Relaxed structures: Pt7PdGeSi7

One point defect at a time was put into Pt7PdGeSi7: Si vacancy (site 4 of 5); Ge-on-Pt antisite (site 3 of 5). The perfect cell has 32 atoms. Its lattice was held, and the atoms relaxed.

A neutral Si vacancy (site 4 of 5) in Pt7PdGeSi7 (Pm), 32-atom cell, relaxed in r2SCAN (VASP):
31
Lattice="-5.9803 0 5.6268 -6.0082 0 -5.6285 0.014 -7.2231 5.6277" pbc="T T T"
Ge -5.471 -0.067 -3.827
Pt -7.819 -0.036 -2.746
Si -6.427 -1.903 -1.876
Si -3.506 -0.018 -1.028
Pt -4.839 -5.394 -0.033
Pt -7.198 -3.612 0.002
Pt -4.839 -1.829 -0.033
Pt -1.237 -0.014 0.031
Si -8.553 -5.414 1
Si -8.553 -1.809 1
Si -2.47 -1.836 1.046
Si -5.514 -3.612 1.785
Pt -4.14 -5.38 2.781
Pd -7.797 -3.612 2.778
Pt -4.14 -1.843 2.781
Pt -10.076 -5.36 2.871
Pd -1.86 -3.612 2.867
Pt -10.076 -1.863 2.871
Si -0.419 -5.32 3.752
Si -6.483 -5.398 3.851
Si -6.483 -1.825 3.851
Si -9.487 -7.205 4.598
Si -9.465 -3.612 4.585
Si -3.528 -3.612 4.641
Pt -4.799 -5.449 5.58
Pt -7.235 -3.612 5.61
Pt -4.799 -1.774 5.58
Pt -7.218 -7.209 5.657
Si -8.45 -5.387 6.672
Ge -5.444 -7.156 7.428
Pt -7.791 -7.187 8.509

A neutral Si vacancy (site 4 of 5) in Pt7PdGeSi7 (Pm), 32-atom cell, relaxed in PBEsol (VASP):
31
Lattice="-5.941 0 5.5902 -5.9671 0 -5.5902 0.0131 -7.2161 5.5902" pbc="T T T"
Ge -5.426 -0.066 -3.792
Pt -7.789 -0.017 -2.754
Si -6.406 -1.897 -1.864
Si -3.498 -0.017 -1.02
Pt -4.811 -5.39 -0.017
Pt -7.133 -3.608 -0.015
Pt -4.811 -1.826 -0.017
Pt -1.207 -0.006 0.003
Si -8.479 -5.408 0.998
Si -8.479 -1.808 0.998
Si -2.438 -1.83 1.036
Si -5.462 -3.608 1.778
Pd -7.752 -3.608 2.745
Pt -4.104 -5.382 2.784
Pd -1.866 -3.608 2.826
Pt -4.104 -1.834 2.784
Pt -10.018 -5.327 2.858
Pt -10.018 -1.889 2.858
Si -0.439 -5.319 3.726
Si -6.451 -5.389 3.826
Si -6.451 -1.827 3.826
Si -9.439 -7.199 4.57
Si -9.397 -3.608 4.572
Si -3.508 -3.608 4.609
Pt -7.148 -7.21 5.593
Pt -4.775 -5.433 5.567
Pt -7.15 -3.608 5.573
Pt -4.775 -1.783 5.567
Si -8.379 -5.386 6.626
Ge -5.4 -7.15 7.389
Pt -7.763 -7.199 8.426

A neutral Ge-on-Pt antisite (site 3 of 5) in Pt7PdGeSi7 (Pm), 32-atom cell, relaxed in r2SCAN (VASP):
32
Lattice="-5.9803 0 5.6268 -6.0082 0 -5.6285 0.014 -7.2231 5.6277" pbc="T T T"
Ge -5.542 0 -4.008
Pt -7.815 0 -2.677
Si -6.483 -1.808 -1.832
Si -3.774 0 -1.122
Si -9.489 0 -0.929
Pt -4.732 -5.308 -0.011
Pt -7.165 -3.639 -0.024
Pt -4.909 -1.869 -0.044
Ge -1.527 0 0.039
Pt -7.215 0 0.114
Si -2.6 -1.884 0.974
Si -8.464 -1.834 1.006
Si -5.48 -3.607 1.797
Ge -5.454 0 1.846
Pt -10.077 -5.369 2.842
Pt -4.077 -5.364 2.805
Pd -7.774 -3.637 2.781
Pd -1.78 -3.586 2.782
Pt -10.071 -1.859 2.804
Pt -4.083 -1.854 2.842
Pt -7.753 0 3.068
Si -6.469 -5.415 3.796
Si -0.405 -5.32 3.827
Si -6.399 -1.903 3.826
Si -3.42 -3.671 4.583
Si -9.414 -3.552 4.582
Pt -4.895 -5.354 5.584
Pt -7.151 -3.584 5.604
Pt -4.718 -1.915 5.617
Si -8.45 -5.389 6.634
Si -2.586 -5.339 6.602
Si -5.466 -3.616 7.425

A neutral Ge-on-Pt antisite (site 3 of 5) in Pt7PdGeSi7 (Pm), 32-atom cell, relaxed in PBEsol (VASP):
32
Lattice="-5.941 0 5.5902 -5.9671 0 -5.5902 0.0131 -7.2161 5.5902" pbc="T T T"
Ge -5.461 0 -3.881
Pt -7.783 0 -2.711
Si -6.457 -1.81 -1.801
Si -3.721 0 -1.076
Si -9.439 0 -0.935
Pt -4.727 -5.323 -0.001
Pt -7.11 -3.643 -0.034
Pt -4.875 -1.869 -0.011
Ge -1.391 0 -0.034
Pt -7.15 0 0.061
Si -8.504 -5.38 0.977
Si -8.397 -1.831 1.002
Si -2.55 -1.836 0.977
Si -5.444 -3.609 1.795
Ge -5.419 0 1.829
Pd -7.749 -3.641 2.747
Pd -1.795 -3.575 2.747
Pt -10.014 -5.368 2.841
Pt -4.047 -5.352 2.804
Pt -10.001 -1.864 2.804
Pt -4.06 -1.848 2.841
Pt -7.746 0 2.962
Si -6.444 -5.406 3.789
Si -0.436 -5.313 3.779
Si -6.39 -1.903 3.779
Si -3.411 -3.655 4.568
Si -9.365 -3.562 4.568
Pt -4.862 -5.347 5.579
Pt -7.097 -3.573 5.556
Pt -4.714 -1.893 5.589
Si -8.384 -5.385 6.592
Si -5.431 -3.607 7.385
